Relaxed structures: YInSe2

One point defect at a time was put into YInSe2: In-on-Se antisite (3-fold site); Y vacancy; O interstitial. The perfect cell has 28 atoms. Its lattice was held, and the atoms relaxed.

YInSe2 (R3m), relaxed in r2SCAN:
{"group": "R3m", "cell": {"a": 4.12, "c": 23.535}, "sites": [["In", "3a", 0, 0, 0.1696], ["Se", "3a", 0, 0, 0.4011], ["Se", "3a", 0, 0, 0.5974], ["Y", "3a", 0, 0, 0]]}

A neutral Y vacancy in YInSe2 (R3m), 28-atom cell, relaxed in r2SCAN:
{"group": "R3", "cell": {"a": 10.902, "c": 23.535}, "sites": [["In", "3a", 0, 0, 0.5535], ["In", "9b", 0.049, 0.8007, 0.0583], ["In", "9b", 0.1413, 0.4231, 0.3896], ["Se", "3a", 0, 0, 0.1674], ["Se", "3a", 0, 0, 0.9705], ["Se", "9b", 0.046, 0.8136, 0.6359], ["Se", "9b", 0.049, 0.8091, 0.8333], ["Se", "9b", 0.1393, 0.4243, 0.9702], ["Se", "9b", 0.1453, 0.4294, 0.166], ["Y", "9b", 0.0477, 0.8101, 0.2342], ["Y", "9b", 0.1423, 0.4278, 0.5658]]}

A neutral Y vacancy in YInSe2 (R3m), 28-atom cell, relaxed in PBEsol:
{"group": "R3", "cell": {"a": 10.7, "c": 23.169}, "sites": [["In", "3a", 0, 0, 0.8736], ["In", "9b", 0.0512, 0.2439, 0.7008], ["In", "9b", 0.1341, 0.7139, 0.0334], ["Se", "3a", 0, 0, 0.2652], ["Se", "3a", 0, 0, 0.4581], ["Se", "9b", 0.0484, 0.2415, 0.1248], ["Se", "9b", 0.0496, 0.2394, 0.9332], ["Se", "9b", 0.1424, 0.715, 0.2653], ["Se", "9b", 0.1479, 0.7128, 0.4597], ["Y", "9b", 0.0476, 0.2394, 0.5292], ["Y", "9b", 0.1438, 0.7151, 0.8613]]}

A neutral O interstitial in YInSe2 (R3m), 28-atom cell, relaxed in r2SCAN:
29
Lattice="-2.0602 5.9474 -7.845 6.1807 -1.1895 -7.845 -4.1205 -4.7579 -7.845" pbc="T T T"
Se 2.052 -1.215 -17.327
Se 0.057 2.464 -17.335
Se -2.061 -1.198 -17.17
Y 2.408 1.385 -15.911
Y -1.852 1.254 -15.754
Y 0.055 -2.294 -15.644
Se 0.18 0.078 -14.117
Se 1.987 3.658 -14.097
Se 2.198 -3.595 -13.933
Se -3.865 0.186 -13.743
In -3.907 2.604 -12.743
In -0.067 -4.81 -11.872
In -1.753 -1.218 -11.93
In 2.13 -1.045 -11.942
In 0.093 2.366 -11.815
In 4.1 2.37 -11.531
Se -2.716 3.262 -10.672
Se -2.034 -3.707 -9.361
Se 4.336 0.037 -9.371
Se 0.019 0.22 -9.411
O -1.789 3.654 -8.089
Y -2.021 -1.161 -8.036
Y 2.171 -1.094 -7.987
Y -0.065 2.465 -7.678
Y -1.952 5.737 -7.726
Se 0.102 -2.271 -6.39
Se -2.063 1.029 -6.22
Se 2.163 1.245 -6.213
In 0.014 0.151 -3.914

A neutral O interstitial in YInSe2 (R3m), 28-atom cell, relaxed in PBEsol:
29
Lattice="-2.022 5.8372 -7.723 6.0661 -1.1674 -7.723 -4.0441 -4.6697 -7.723" pbc="T T T"
Se 2.101 -1.192 -17.125
Se 0.045 2.391 -17.124
Se -2.062 -1.126 -16.993
Y 2.344 1.331 -15.643
Y 0.059 -2.241 -15.526
Y -1.82 1.234 -15.459
Se 0.206 0.053 -13.923
Se 1.946 3.596 -13.832
Se 2.097 -3.501 -13.703
Se -3.807 0.139 -13.497
In -3.881 2.553 -12.501
In 0.085 2.29 -11.663
In -0.093 -4.644 -11.585
In -1.725 -1.251 -11.609
In 2.018 -1.062 -11.636
In 3.933 2.303 -11.576
Se -2.647 3.226 -10.459
Se 4.269 0.003 -9.327
Se 0.003 0.193 -9.291
Se -1.983 -3.587 -9.211
O -1.769 3.582 -7.962
Y 2.148 -1.07 -7.881
Y -1.982 -1.126 -7.811
Y -0.035 2.421 -7.579
Y -1.926 5.654 -7.614
Se 0.159 -2.213 -6.217
Se 2.157 1.229 -6.172
Se -1.993 1.041 -6.015
In 0.115 0.136 -3.9
